CrMnPAs (P3m1)

CrMnPAs was modelled from CrFePAs (P3m1; itself made from CrAs by substitution) by replacing Fe by Mn.

Method
Structure relaxed by PBEsol in the program Quantum ESPRESSO. Relaxed separately: the machine-learned potential MACE-MPA-0.

Computing times, on virtual CPUs of a shared server
Method | k-points | One run
PBEsol (Quantum ESPRESSO) | 12×12×7 | 2.2 min on 4 CPUs
MACE-MPA-0 | n/a | under 1 s on 1 CPU
One run is the wall time to compute the 4-atom cell from scratch, at fixed geometry with those k-points, plus any analysis of its bands, orbitals and charges, which differs between methods.

A machine-learned potential finds that this structure, once disturbed, distorts and gains at least 78 meV per atom. The density of states is a broadened average over interpolated bands, and can be 20% or more from the value at the Fermi level itself. The formation energy's elemental references include antiferromagnetic fcc Mn and orthorhombic P. The Fermi velocity is from interpolated bands, which at times puts it 10 to 20% too low. Bulk CrMnPAs was computed with parallel spins. At its relaxed geometry under PBEsol, the lower of two antiparallel starts ends about 40 meV per magnetic atom higher, and no other order was tried.

Structure
data_CrMnPAs
_symmetry_space_group_name_H-M 'P3m1'
_symmetry_Int_Tables_number 156
_cell_length_a 3.434
_cell_length_b 3.434
_cell_length_c 5.403
_cell_angle_alpha 90
_cell_angle_beta 90
_cell_angle_gamma 120
loop_
_atom_site_label
_atom_site_fract_x
_atom_site_fract_y
_atom_site_fract_z
P1 0.6667 0.3333 0.7551
Cr1 0 0 0.5128
Mn1 0 0 0.9867
As1 0.3333 0.6667 0.2454

Properties
Property | Method and value
Formation energy (eV/atom) | PBEsol gives −0.326, MACE-MPA-0 gives −0.329
Spin moment per atom (μB) | PBEsol gives 0.98
Volume per atom (Å³) | PBEsol gives 13.80, MACE-MPA-0 gives 13.90
Bulk modulus (GPa) | MACE-MPA-0 gives 56
Density of states at E_F (states/eV per atom) | PBEsol gives 0.78
Mean Fermi velocity (10⁵ m/s) | PBEsol gives 3.0

It has no band gap in PBEsol, and the states at the Fermi level are mainly Cr d and Mn d.

Stability
At 0 K, MACE-MPA-0 finds it unstable, with imaginary vibration in a supercell of 16 atoms (down to 105i cm⁻¹).